Relaxed structures: Cu3Au2Sn

Biaxial strain was applied to Cu3Au2Sn in the (010) plane. Positive strain is tensile. Indices refer to the conventional cell of the ordered crystal (C2/m). The atoms and the rest of the lattice relaxed, so that the only stress is the imposed one.

Cu3Au2Sn (C2/m), relaxed in r2SCAN (our DFT code) (doubtful: two programs disagree under PBEsol):
{"group": "C2/m", "cell": {"a": 8.91, "b": 3.468, "c": 6.42, "beta": 109.68}, "sites": [["Au", "4i", 0.1703, 0.5, 0.289], ["Cu", "2a", 0, 0, 0], ["Cu", "4i", 0.1609, 0.5, 0.866], ["Sn", "2c", 0, 0, 0.5]]}

Cu3Au2Sn (C2/m), relaxed in r2SCAN+SOC (our DFT code):
{"group": "C2/m", "cell": {"a": 8.857, "b": 3.481, "c": 6.4, "beta": 109.55}, "sites": [["Au", "4i", 0.1698, 0.5, 0.2891], ["Cu", "2a", 0, 0, 0], ["Cu", "4i", 0.1615, 0.5, 0.8659], ["Sn", "2c", 0, 0, 0.5]]}

Cu3Au2Sn (C2/m), relaxed in r2SCAN-L (VASP):
{"group": "C2/m", "cell": {"a": 8.91, "b": 3.497, "c": 6.561, "beta": 109.2}, "sites": [["Au", "4i", 0.1685, 0.5, 0.2869], ["Cu", "2a", 0, 0, 0], ["Cu", "4i", 0.1627, 0.5, 0.8683], ["Sn", "2c", 0, 0, 0.5]]}

Cu3Au2Sn (C2/m), relaxed in HSE06 (our DFT code):
{"group": "C2/m", "cell": {"a": 9.08, "b": 3.49, "c": 6.33, "beta": 109.47}, "sites": [["Au", "4i", 0.1725, 0.5, 0.2944], ["Cu", "2a", 0, 0, 0], ["Cu", "4i", 0.1589, 0.5, 0.8612], ["Sn", "2c", 0, 0, 0.5]]}

Cu3Au2Sn (C2/m), relaxed in LDA (SIESTA) (doubtful: it relaxed to a cell whose proportions differ from the given one's by over 8%):
{"group": "C2/m", "cell": {"a": 9.072, "b": 3.25, "c": 6.428, "beta": 110.24}, "sites": [["Au", "4i", 0.1742, 0.5, 0.293], ["Cu", "2a", 0, 0, 0], ["Cu", "4i", 0.1593, 0.5, 0.8685], ["Sn", "2c", 0, 0, 0.5]]}

Cu3Au2Sn (C2/m), -1% biaxial strain in the (010) plane, relaxed in r2SCAN (our DFT code):
{"group": "C2/m", "cell": {"a": 8.814, "b": 3.532, "c": 6.364, "beta": 109.65}, "sites": [["Au", "4i", 0.1684, 0.5, 0.289], ["Cu", "2a", 0, 0, 0], ["Cu", "4i", 0.1629, 0.5, 0.8656], ["Sn", "2c", 0, 0, 0.5]]}

Cu3Au2Sn (C2/m), -1% biaxial strain in the (010) plane, relaxed in PBEsol (our DFT code):
{"group": "C2/m", "cell": {"a": 8.89, "b": 3.463, "c": 6.304, "beta": 110.14}, "sites": [["Au", "4i", 0.171, 0.5, 0.2925], ["Cu", "2a", 0, 0, 0], ["Cu", "4i", 0.1611, 0.5, 0.8646], ["Sn", "2c", 0, 0, 0.5]]}

Cu3Au2Sn (C2/m), -1% biaxial strain in the (010) plane, relaxed in LDA (SIESTA) (doubtful: it relaxed to a cell whose proportions differ from the given one's by over 8%):
{"group": "C2/m", "cell": {"a": 8.987, "b": 3.305, "c": 6.366, "beta": 110.25}, "sites": [["Au", "4i", 0.1727, 0.5, 0.2929], ["Cu", "2a", 0, 0, 0], ["Cu", "4i", 0.1602, 0.5, 0.8678], ["Sn", "2c", 0, 0, 0.5]]}

Cu3Au2Sn (C2/m), -2% biaxial strain in the (010) plane, relaxed in r2SCAN (our DFT code) (doubtful: two programs disagree under PBEsol):
{"group": "C2/m", "cell": {"a": 8.725, "b": 3.604, "c": 6.3, "beta": 109.65}, "sites": [["Au", "4i", 0.1663, 0.5, 0.289], ["Cu", "2a", 0, 0, 0], ["Cu", "4i", 0.1653, 0.5, 0.8647], ["Sn", "2c", 0, 0, 0.5]]}

Cu3Au2Sn (C2/m), -2% biaxial strain in the (010) plane, relaxed in PBEsol (our DFT code) (doubtful: two programs disagree under PBEsol):
{"group": "C2/m", "cell": {"a": 8.8, "b": 3.53, "c": 6.24, "beta": 110.14}, "sites": [["Au", "4i", 0.1691, 0.5, 0.2926], ["Cu", "2a", 0, 0, 0], ["Cu", "4i", 0.1631, 0.5, 0.8636], ["Sn", "2c", 0, 0, 0.5]]}

Cu3Au2Sn (C2/m), -2% biaxial strain in the (010) plane, relaxed in LDA (SIESTA) (doubtful: it relaxed to a cell whose proportions differ from the given one's by over 8%):
{"group": "C2/m", "cell": {"a": 8.897, "b": 3.365, "c": 6.302, "beta": 110.25}, "sites": [["Au", "4i", 0.1713, 0.5, 0.2928], ["Cu", "2a", 0, 0, 0], ["Cu", "4i", 0.1614, 0.5, 0.8669], ["Sn", "2c", 0, 0, 0.5]]}

Cu3Au2Sn (C2/m), -3% biaxial strain in the (010) plane, relaxed in r2SCAN (our DFT code):
{"group": "C2/m", "cell": {"a": 8.636, "b": 3.669, "c": 6.236, "beta": 109.65}, "sites": [["Au", "4i", 0.1642, 0.5, 0.2888], ["Cu", "2a", 0, 0, 0], ["Cu", "4i", 0.1678, 0.5, 0.8637], ["Sn", "2c", 0, 0, 0.5]]}

Cu3Au2Sn (C2/m), -3% biaxial strain in the (010) plane, relaxed in PBEsol (our DFT code):
{"group": "C2/m", "cell": {"a": 8.71, "b": 3.602, "c": 6.176, "beta": 110.14}, "sites": [["Au", "4i", 0.1669, 0.5, 0.2925], ["Cu", "2a", 0, 0, 0], ["Cu", "4i", 0.1655, 0.5, 0.8625], ["Sn", "2c", 0, 0, 0.5]]}

Cu3Au2Sn (C2/m), -3% biaxial strain in the (010) plane, relaxed in r2SCAN+SOC (our DFT code):
{"group": "C2/m", "cell": {"a": 8.59, "b": 3.681, "c": 6.211, "beta": 109.54}, "sites": [["Au", "4i", 0.1638, 0.5, 0.289], ["Cu", "2a", 0, 0, 0], ["Cu", "4i", 0.1683, 0.5, 0.8633], ["Sn", "2c", 0, 0, 0.5]]}

Cu3Au2Sn (C2/m), -3% biaxial strain in the (010) plane, relaxed in r2SCAN-L (VASP):
{"group": "C2/m", "cell": {"a": 8.608, "b": 3.689, "c": 6.377, "beta": 109.04}, "sites": [["Au", "4i", 0.1625, 0.5, 0.287], ["Cu", "2a", 0, 0, 0], ["Cu", "4i", 0.1696, 0.5, 0.8672], ["Sn", "2c", 0, 0, 0.5]]}

Cu3Au2Sn (C2/m), -3% biaxial strain in the (010) plane, relaxed in HSE06 (our DFT code):
{"group": "C2/m", "cell": {"a": 8.799, "b": 3.706, "c": 6.132, "beta": 109.45}, "sites": [["Au", "4i", 0.1666, 0.5, 0.2949], ["Cu", "2a", 0, 0, 0], ["Cu", "4i", 0.1643, 0.5, 0.8571], ["Sn", "2c", 0, 0, 0.5]]}

Cu3Au2Sn (C2/m), -3% biaxial strain in the (010) plane, relaxed in LDA (SIESTA) (doubtful: it relaxed to a cell whose proportions differ from the given one's by over 8%):
{"group": "C2/m", "cell": {"a": 8.806, "b": 3.432, "c": 6.237, "beta": 110.25}, "sites": [["Au", "4i", 0.1693, 0.5, 0.2926], ["Cu", "2a", 0, 0, 0], ["Cu", "4i", 0.1633, 0.5, 0.8658], ["Sn", "2c", 0, 0, 0.5]]}

Cu3Au2Sn (C2/m), -3% biaxial strain in the (010) plane, other dimensions held, relaxed in r2SCAN (our DFT code):
{"group": "C2/m", "cell": {"a": 8.636, "b": 3.466, "c": 6.236, "beta": 109.65}, "sites": [["Au", "4i", 0.1687, 0.5, 0.2929], ["Cu", "2a", 0, 0, 0], ["Cu", "4i", 0.1628, 0.5, 0.8642], ["Sn", "2c", 0, 0, 0.5]]}

Cu3Au2Sn (C2/m), -3% biaxial strain in the (010) plane, other dimensions held, relaxed in PBEsol (our DFT code):
{"group": "C2/m", "cell": {"a": 8.71, "b": 3.398, "c": 6.176, "beta": 110.14}, "sites": [["Au", "4i", 0.1709, 0.5, 0.2955], ["Cu", "2a", 0, 0, 0], ["Cu", "4i", 0.1609, 0.5, 0.8631], ["Sn", "2c", 0, 0, 0.5]]}

Cu3Au2Sn (C2/m), -3% biaxial strain in the (010) plane, other dimensions held, relaxed in LDA (SIESTA) (doubtful: it relaxed to a cell whose proportions differ from the given one's by over 8%):
{"group": "C2/m", "cell": {"a": 8.806, "b": 3.247, "c": 6.237, "beta": 110.25}, "sites": [["Au", "4i", 0.1729, 0.5, 0.295], ["Cu", "2a", 0, 0, 0], ["Cu", "4i", 0.1596, 0.5, 0.8663], ["Sn", "2c", 0, 0, 0.5]]}
